Relaxed structures: Sn2GeSiO8

In Sn2GeSiO8, one Sn atom in 4 was replaced by Al or Sb. All runs used one cell of 24 atoms, in which the atoms and the lattice relaxed.

Al substituting for Sn in Sn2GeSiO8 (C2), 1 in 4, spin-polarized, relaxed in PBEsol (VASP):
24
Lattice="5.177 5.1592 -0.0033 5.1319 -5.096 0.0067 -0.0607 -5.0861 -7.4613" pbc="T T T"
O 3.905 -4.346 -7.273
O 9.3 -4.313 -7.197
O 3.565 -6.664 -6.102
O 3.814 -1.55 -6.107
Sn 3.51 -3.409 -5.608
Sn 8.642 -3.385 -5.607
O 6.76 -3.774 -5.238
O 1.603 -3.561 -5.2
O 4.345 -3.979 -3.941
O 4.349 1.379 -3.886
Ge 6.067 -4.304 -3.701
Ge 6.069 1.063 -3.687
O 6.304 -0.677 -3.533
O 6.371 -5.97 -3.344
O 6.629 -3.463 -2.266
O 6.659 1.781 -2.205
Sn 6.74 -1.57 -1.859
Al 1.669 -1.66 -1.844
O 3.314 -1.325 -1.354
O 8.57 -1.216 -1.331
O 5.862 3.874 -0.448
O 5.717 -1.22 -0.243
Si 4.133 -0.874 -0.03
Si 4.342 4.259 -0.039

Sb substituting for Sn in Sn2GeSiO8 (C2), 1 in 4, spin-polarized, relaxed in PBEsol (VASP):
24
Lattice="5.1416 5.1928 -0.1529 4.7442 -4.776 0.0062 -0.121 -4.8301 -7.7505" pbc="T T T"
Si 4.169 -0.63 -7.735
O 3.527 -3.912 -7.647
O 8.76 -3.784 -7.585
O 3.453 -6.152 -6.392
O 3.501 -1.252 -6.381
Sn 8.252 -2.793 -5.995
Sn 3.179 -3.115 -5.896
O 6.354 -3.108 -5.578
O 1.309 -3.455 -5.405
O 4.038 -3.681 -4.238
O 4.152 1.622 -4.178
Ge 5.788 -3.843 -4.091
Ge 5.866 1.261 -3.963
O 6.257 -5.54 -3.89
O 6.137 -0.458 -3.702
O 6.248 -3.206 -2.499
O 6.489 1.999 -2.494
Sn 6.546 -1.331 -2
Sb 1.375 -1.285 -1.914
O 3.255 -1.271 -1.414
O 8.386 -1.039 -1.422
O 5.597 -0.906 -0.354
Si 4.002 -0.671 -0.083
O 5.875 3.769 -0.144
